Relaxed structures: HfV2C2

In HfV2C2, every Hf atom was replaced by Ti, Zr or Nb. Each began in the structure of HfV2C2, and the atoms and the lattice relaxed within its symmetry.

HfV2C2 (R-3m), relaxed in BEEF-vdW (VASP):
{"group": "R-3m", "cell": {"a": 3.065, "c": 21.605}, "sites": [["C", "6c", 0, 0, 0.4008], ["Hf", "3a", 0, 0, 0], ["V", "6c", 0, 0, 0.2185]]}

TiV2C2 (R-3m), relaxed in PBEsol (Quantum ESPRESSO):
{"group": "R-3m", "cell": {"a": 2.937, "c": 20.781}, "sites": [["C", "6c", 0, 0, 0.3964], ["Ti", "3a", 0, 0, 0], ["V", "6c", 0, 0, 0.2198]]}

TiV2C2 (R-3m), relaxed in BEEF-vdW (VASP):
{"group": "R-3m", "cell": {"a": 2.969, "c": 20.988}, "sites": [["C", "6c", 0, 0, 0.3963], ["Ti", "3a", 0, 0, 0], ["V", "6c", 0, 0, 0.2198]]}

ZrV2C2 (R-3m), relaxed in PBEsol (Quantum ESPRESSO):
{"group": "R-3m", "cell": {"a": 3.041, "c": 21.625}, "sites": [["C", "6c", 0, 0, 0.4027], ["V", "6c", 0, 0, 0.2182], ["Zr", "3a", 0, 0, 0]]}

ZrV2C2 (R-3m), relaxed in BEEF-vdW (VASP):
{"group": "R-3m", "cell": {"a": 3.077, "c": 21.818}, "sites": [["C", "6c", 0, 0, 0.4025], ["V", "6c", 0, 0, 0.2182], ["Zr", "3a", 0, 0, 0]]}

NbV2C2 (R-3m), relaxed in BEEF-vdW (VASP):
{"group": "R-3m", "cell": {"a": 3.034, "c": 21.125}, "sites": [["C", "6c", 0, 0, 0.3992], ["Nb", "3a", 0, 0, 0], ["V", "6c", 0, 0, 0.2194]]}

NbV2C2 (R-3m), held on the lattice of HfV2C2, relaxed in r2SCAN (VASP):
{"group": "R-3m", "cell": {"a": 3.051, "c": 21.551}, "sites": [["C", "6c", 0, 0, 0.3989], ["Nb", "3a", 0, 0, 0], ["V", "6c", 0, 0, 0.2206]]}

NbV2C2 (R-3m), held on the lattice of HfV2C2, relaxed in PBEsol (Quantum ESPRESSO):
{"group": "R-3m", "cell": {"a": 3.032, "c": 21.421}, "sites": [["C", "6c", 0, 0, 0.3987], ["Nb", "3a", 0, 0, 0], ["V", "6c", 0, 0, 0.2208]]}

NbV2C2 (R-3m), held on the lattice of HfV2C2, relaxed in BEEF-vdW (VASP):
{"group": "R-3m", "cell": {"a": 3.065, "c": 21.605}, "sites": [["C", "6c", 0, 0, 0.3987], ["Nb", "3a", 0, 0, 0], ["V", "6c", 0, 0, 0.2208]]}
